Relaxed structures: Zr2TiSn2Se10

In Zr2TiSn2Se10, every Ti atom was replaced by Nb, Mo or Hf. Each began in the structure of Zr2TiSn2Se10, and the atoms and the lattice relaxed within its symmetry.

Zr2TiSn2Se10 (P3m1), relaxed in r2SCAN+rVV10 (VASP):
{"group": "P3m1", "cell": {"a": 3.766, "c": 30.906}, "sites": [["Se", "1b", "1/3", "2/3", 0.0562], ["Se", "1b", "1/3", "2/3", 0.2476], ["Se", "1b", "1/3", "2/3", 0.4479], ["Se", "1b", "1/3", "2/3", 0.6487], ["Se", "1b", "1/3", "2/3", 0.8517], ["Se", "1c", "2/3", "1/3", 0.1549], ["Se", "1c", "2/3", "1/3", 0.3456], ["Se", "1c", "2/3", "1/3", 0.5464], ["Se", "1c", "2/3", "1/3", 0.7483], ["Se", "1c", "2/3", "1/3", 0.9527], ["Sn", "1a", 0, 0, 0.0044], ["Sn", "1a", 0, 0, 0.8], ["Ti", "1a", 0, 0, 0.2013], ["Zr", "1a", 0, 0, 0.3967], ["Zr", "1a", 0, 0, 0.5975]]}

Zr2TiSn2Se10 (P3m1), relaxed in rev-vdW-DF2 (VASP):
{"group": "P3m1", "cell": {"a": 3.764, "c": 30.493}, "sites": [["Se", "1b", "1/3", "2/3", 0.0585], ["Se", "1b", "1/3", "2/3", 0.2486], ["Se", "1b", "1/3", "2/3", 0.4486], ["Se", "1b", "1/3", "2/3", 0.6496], ["Se", "1b", "1/3", "2/3", 0.8537], ["Se", "1c", "2/3", "1/3", 0.1538], ["Se", "1c", "2/3", "1/3", 0.3439], ["Se", "1c", "2/3", "1/3", 0.5449], ["Se", "1c", "2/3", "1/3", 0.7467], ["Se", "1c", "2/3", "1/3", 0.9514], ["Sn", "1a", 0, 0, 0.005], ["Sn", "1a", 0, 0, 0.8002], ["Ti", "1a", 0, 0, 0.2013], ["Zr", "1a", 0, 0, 0.3963], ["Zr", "1a", 0, 0, 0.5973]]}

Zr2NbSn2Se10 (P3m1), relaxed in rev-vdW-DF2 (VASP):
{"group": "P3m1", "cell": {"a": 3.747, "c": 30.722}, "sites": [["Nb", "1a", 0, 0, 0.2006], ["Se", "1b", "1/3", "2/3", 0.0576], ["Se", "1b", "1/3", "2/3", 0.2512], ["Se", "1b", "1/3", "2/3", 0.4497], ["Se", "1b", "1/3", "2/3", 0.65], ["Se", "1b", "1/3", "2/3", 0.8532], ["Se", "1c", "2/3", "1/3", 0.1501], ["Se", "1c", "2/3", "1/3", 0.3453], ["Se", "1c", "2/3", "1/3", 0.5456], ["Se", "1c", "2/3", "1/3", 0.7466], ["Se", "1c", "2/3", "1/3", 0.9508], ["Sn", "1a", 0, 0, 0.0041], ["Sn", "1a", 0, 0, 0.7999], ["Zr", "1a", 0, 0, 0.3976], ["Zr", "1a", 0, 0, 0.5978]]}

Zr2MoSn2Se10 (P3m1), unstable to distortion according to a learned potential, relaxed in rev-vdW-DF2 (VASP):
{"group": "P3m1", "cell": {"a": 3.732, "c": 30.531}, "sites": [["Mo", "1a", 0, 0, 0.2008], ["Se", "1b", "1/3", "2/3", 0.0607], ["Se", "1b", "1/3", "2/3", 0.2496], ["Se", "1b", "1/3", "2/3", 0.4478], ["Se", "1b", "1/3", "2/3", 0.6495], ["Se", "1b", "1/3", "2/3", 0.8544], ["Se", "1c", "2/3", "1/3", 0.1519], ["Se", "1c", "2/3", "1/3", 0.3423], ["Se", "1c", "2/3", "1/3", 0.544], ["Se", "1c", "2/3", "1/3", 0.7468], ["Se", "1c", "2/3", "1/3", 0.953], ["Sn", "1a", 0, 0, 0.0067], ["Sn", "1a", 0, 0, 0.8005], ["Zr", "1a", 0, 0, 0.3952], ["Zr", "1a", 0, 0, 0.5968]]}

Zr2HfSn2Se10 (P3m1), relaxed in rev-vdW-DF2 (VASP):
{"group": "P3m1", "cell": {"a": 3.796, "c": 30.784}, "sites": [["Hf", "1a", 0, 0, 0.2013], ["Se", "1b", "1/3", "2/3", 0.053], ["Se", "1b", "1/3", "2/3", 0.2518], ["Se", "1b", "1/3", "2/3", 0.4515], ["Se", "1b", "1/3", "2/3", 0.6503], ["Se", "1b", "1/3", "2/3", 0.852], ["Se", "1c", "2/3", "1/3", 0.1508], ["Se", "1c", "2/3", "1/3", 0.3488], ["Se", "1c", "2/3", "1/3", 0.5476], ["Se", "1c", "2/3", "1/3", 0.7466], ["Se", "1c", "2/3", "1/3", 0.9476], ["Sn", "1a", 0, 0, 0.0004], ["Sn", "1a", 0, 0, 0.7993], ["Zr", "1a", 0, 0, 0.4001], ["Zr", "1a", 0, 0, 0.5989]]}
